Computed properties of InGa6P7 (R3m)

The starting structure is that of GaP (F-43m), with 1/7 of the Ga replaced by In in one ordered arrangement.

We optimised the atoms and lattice with plane-wave r2SCAN, keeping the symmetry. We then ran the hybrid HSE06 on the result.

Computing times, on virtual CPUs of a shared AMD EPYC server
Method | k-points | One run
r2SCAN | 8×8×8 | 2.5 min on 2 CPUs
r2SCAN+D3(BJ)-ATM | 8×8×8 | 1.9 min on 1 CPU
HSE06 | 4×4×4 | 59 s on 4 CPUs
revPBE0+SOC | 4×4×4 | 3.4 min on 12 CPUs
One run is the wall time to compute the 14-atom cell from scratch, at fixed geometry with those k-points, plus any analysis of its bands, orbitals and charges, which differs between methods.

The formation energy's elemental references include orthorhombic P. For the thermal conductivity, force constants were fitted to randomly displaced supercells, with k-meshes of their own, for the phonons' Boltzmann equation with three-phonon, four-phonon and isotope scattering. The crystal is perfect, ordered and at its 0 K volume, and conduction and scattering by electrons are left out. With r2SCAN or PBEsol, half of about 90 measured crystals came within a fifth and nine in ten within a factor of 2, not counting the softest and most anharmonic, for which no value is given. A random alloy can conduct several times less than an ordered one, and tens of times less if its masses differ widely. A learned potential lacks long-range dipole forces, and is typically 10 to 25% from DFT.

The crystal is trigonal (R3m). Its primitive cell in POSCAR format:
InGa6P7
1.0
1.949 3.3758 0
-1.949 3.3758 0
0 -2.2505 22.3496
P Ga In
7 6 1
Direct
0.9672 0.9672 0.9017
0.2474 0.2474 0.7421
0.5339 0.5339 0.6018
0.8206 0.8206 0.4617
0.1072 0.1072 0.3215
0.3938 0.3938 0.1814
0.6804 0.6804 0.0412
0.0023 0.0023 0.0068
0.5692 0.5692 0.7075
0.8558 0.8558 0.5673
0.1424 0.1424 0.4272
0.429 0.429 0.287
0.7156 0.7156 0.1468
0.2854 0.2854 0.8561

Property | Method and value
Band gap (eV) | r2SCAN gives 1.54, HSE06 gives 1.97
Formation energy (eV/atom) | r2SCAN gives −0.485
Volume per atom (Å³) | r2SCAN gives 21.01
Mean lattice thermal conductivity at 300 K (W/(m K)) | r2SCAN gives 45.3

In r2SCAN the gap is direct; the valence edge is mainly P p; the conduction edge is mainly Ga s and P s. revPBE0 typically makes a semiconductor's gap 0.6 eV too wide. The hybrid revPBE0+SOC in a DFT program disagrees on the band gap, giving 2.67 eV. The tight-binding model GFN1-xTB disagrees on the volume per atom, giving 22.82 Å³.

At 0 K, r2SCAN finds no imaginary vibration at the zone centre.